Relaxed structures: WMoSe4

In WMoSe4, every Se atom was replaced by S or Te. Each began in the structure of WMoSe4, and the atoms and the lattice relaxed within its symmetry.

WMoSe4 (Pmma), relaxed in rev-vdW-DF2 (Quantum ESPRESSO):
{"group": "Pmma", "cell": {"a": 13.082, "b": 3.302, "c": 5.721}, "sites": [["Mo", "2f", 0.25, 0.5, 0.8324], ["Se", "4i", 0.1216, 0, 0.6668], ["Se", "4j", 0.1218, 0.5, 0.1663], ["W", "2e", 0.25, 0, 0.3342]]}

WMoSe4 (Pmma), relaxed in optB88-vdW (CP2K):
{"group": "Pmma", "cell": {"a": 13.323, "b": 3.35, "c": 5.801}, "sites": [["Mo", "2f", 0.25, 0.5, 0.8325], ["Se", "4i", 0.1233, 0, 0.6659], ["Se", "4j", 0.1239, 0.5, 0.168], ["W", "2e", 0.25, 0, 0.3349]]}

WMoS4 (Pmma), relaxed in rev-vdW-DF2 (Quantum ESPRESSO):
{"group": "Pmma", "cell": {"a": 12.377, "b": 3.17, "c": 5.492}, "sites": [["Mo", "2f", 0.25, 0.5, 0.8319], ["S", "4i", 0.1229, 0, 0.6661], ["S", "4j", 0.1229, 0.5, 0.1662], ["W", "2e", 0.25, 0, 0.3338]]}

WMoS4 (Pmma), relaxed in optB88-vdW (CP2K):
{"group": "Pmma", "cell": {"a": 12.492, "b": 3.202, "c": 5.547}, "sites": [["Mo", "2f", 0.25, 0.5, 0.8316], ["S", "4i", 0.1235, 0, 0.6646], ["S", "4j", 0.124, 0.5, 0.1676], ["W", "2e", 0.25, 0, 0.3341]]}

WMoTe4 (Pmma), relaxed in rev-vdW-DF2 (Quantum ESPRESSO):
{"group": "Pmma", "cell": {"a": 14.092, "b": 3.55, "c": 6.149}, "sites": [["Mo", "2f", 0.25, 0.5, 0.8324], ["Te", "4i", 0.1207, 0, 0.667], ["Te", "4j", 0.121, 0.5, 0.166], ["W", "2e", 0.25, 0, 0.3342]]}

WMoTe4 (Pmma), relaxed in optB88-vdW (CP2K):
{"group": "Pmma", "cell": {"a": 14.456, "b": 3.627, "c": 6.28}, "sites": [["Mo", "2f", 0.25, 0.5, 0.8326], ["Te", "4i", 0.1241, 0, 0.6662], ["Te", "4j", 0.1246, 0.5, 0.1668], ["W", "2e", 0.25, 0, 0.3338]]}

WMoS4 (Pmma), held on the lattice of WMoSe4, relaxed in rev-vdW-DF2 (Quantum ESPRESSO):
{"group": "Pmma", "cell": {"a": 13.082, "b": 3.302, "c": 5.721}, "sites": [["Mo", "2f", 0.25, 0.5, 0.8323], ["S", "4i", 0.1327, 0, 0.666], ["S", "4j", 0.1328, 0.5, 0.1678], ["W", "2e", 0.25, 0, 0.3349]]}

WMoS4 (Pmma), held on the lattice of WMoSe4, relaxed in optB88-vdW (CP2K):
{"group": "Pmma", "cell": {"a": 13.323, "b": 3.35, "c": 5.801}, "sites": [["Mo", "2f", 0.25, 0.5, 0.8319], ["S", "4i", 0.1343, 0, 0.6643], ["S", "4j", 0.1349, 0.5, 0.1695], ["W", "2e", 0.25, 0, 0.3354]]}
